Relaxed structures: Rb4FeSbCl12

One point defect at a time was put into Rb4FeSbCl12: Cl vacancy (site 2 of 4); Sb interstitial. The perfect cell has 36 atoms. Its lattice was held, and the atoms relaxed.

A neutral Cl vacancy (site 2 of 4) in Rb4FeSbCl12 (P4/mmm), 36-atom cell, spin-polarized, relaxed in PBE (VASP):
35
Lattice="7.2617 -7.2617 0 7.2617 7.2617 0 -7.2617 0 10.6169" pbc="T T T"
Cl 5.588 -1.731 0.032
Fe 0.02 -0.009 0.031
Fe 7.299 -0.03 0.043
Cl 1.718 1.701 0.044
Cl 5.595 1.68 -0.001
Cl 9.007 1.686 0.028
Cl 5.571 5.529 0.042
Cl 5.563 -5.563 0.057
Cl 9.014 -1.747 0.106
Rb 3.687 0.03 2.307
Rb 10.941 0.063 2.327
Rb 7.329 3.625 2.253
Rb 7.247 -3.652 2.352
Cl 0.01 -0.048 2.368
Cl 7.297 -0.015 2.386
Cl 3.617 -3.584 2.931
Cl 5.528 2.132 4.731
Cl 1.944 1.754 4.806
Sb 3.554 3.718 5.162
Cl 2.29 -5.633 5.338
Cl 5.132 5.744 5.261
Cl 5.626 -4.909 5.355
Sb 3.594 -3.605 5.37
Cl 1.567 -2.304 5.368
Cl 4.897 -1.574 5.385
Cl 8.797 -1.991 5.45
Cl 3.691 3.389 7.569
Cl 3.597 -3.638 7.798
Rb -3.586 -0.103 8.302
Cl 0.081 -0.062 8.297
Cl 7.235 0.018 8.297
Rb 0.079 3.635 8.337
Rb -0.027 -3.655 8.387
Rb 3.629 -0.041 8.422
Cl -5.525 -1.703 10.604

A neutral Sb interstitial in Rb4FeSbCl12 (P4/mmm), 36-atom cell, spin-polarized, relaxed in PBE (VASP):
37
Lattice="7.2617 -7.2617 0 7.2617 7.2617 0 -7.2617 0 10.6169" pbc="T T T"
Cl 5.636 -1.647 0.042
Cl 8.916 -1.637 0.042
Cl 5.627 1.634 0.04
Cl 8.908 1.642 0.041
Fe 0.01 -0.002 0.383
Rb 7.239 -3.703 2.313
Rb 3.572 0.033 2.312
Rb 10.975 -0.038 2.313
Rb 7.309 3.7 2.312
Cl 0.011 -0.003 2.632
Cl 3.643 -3.636 2.737
Cl 3.641 3.629 2.737
Cl 7.271 0 2.762
Cl 2.351 -5.98 5.323
Cl 5.865 -4.903 5.323
Sb 3.643 -3.637 5.323
Cl 1.423 -2.367 5.323
Cl 4.953 -1.275 5.323
Sb 7.271 0.003 5.323
Cl 2.373 1.406 5.323
Cl 6.006 2.317 5.323
Sb 3.638 3.629 5.323
Cl 1.303 4.922 5.323
Cl 4.912 5.847 5.323
Cl 3.643 -3.636 7.908
Cl 7.271 0 7.883
Cl 3.641 3.629 7.908
Cl 0.011 -0.003 8.013
Rb 0.048 -3.562 8.333
Rb -3.548 -0.038 8.333
Rb 3.572 0.033 8.333
Rb -0.022 3.558 8.332
Fe 0.01 -0.002 10.262
Cl 1.646 -5.62 10.605
Cl -5.607 -1.637 10.604
Cl 5.627 1.634 10.606
Cl -1.626 5.615 10.604
